Relaxed structures: Cu4Zn4AsP3

In Cu4Zn4AsP3, every Zn atom was replaced by Mg, Cd or Sn. Each began in the structure of Cu4Zn4AsP3, and the atoms and the lattice relaxed within its symmetry.

Cu4Cd4AsP3 (P-43m), held on the lattice of Cu4Zn4AsP3, relaxed in PBE:
{"group": "P-43m", "cell": {"a": 5.743}, "sites": [["As", "1a", 0, 0, 0], ["Cd", "4e", 0.2537, 0.2537, 0.2537], ["Cu", "4e", 0.2561, 0.2561, 0.7439], ["P", "3c", 0, 0.5, 0.5]]}
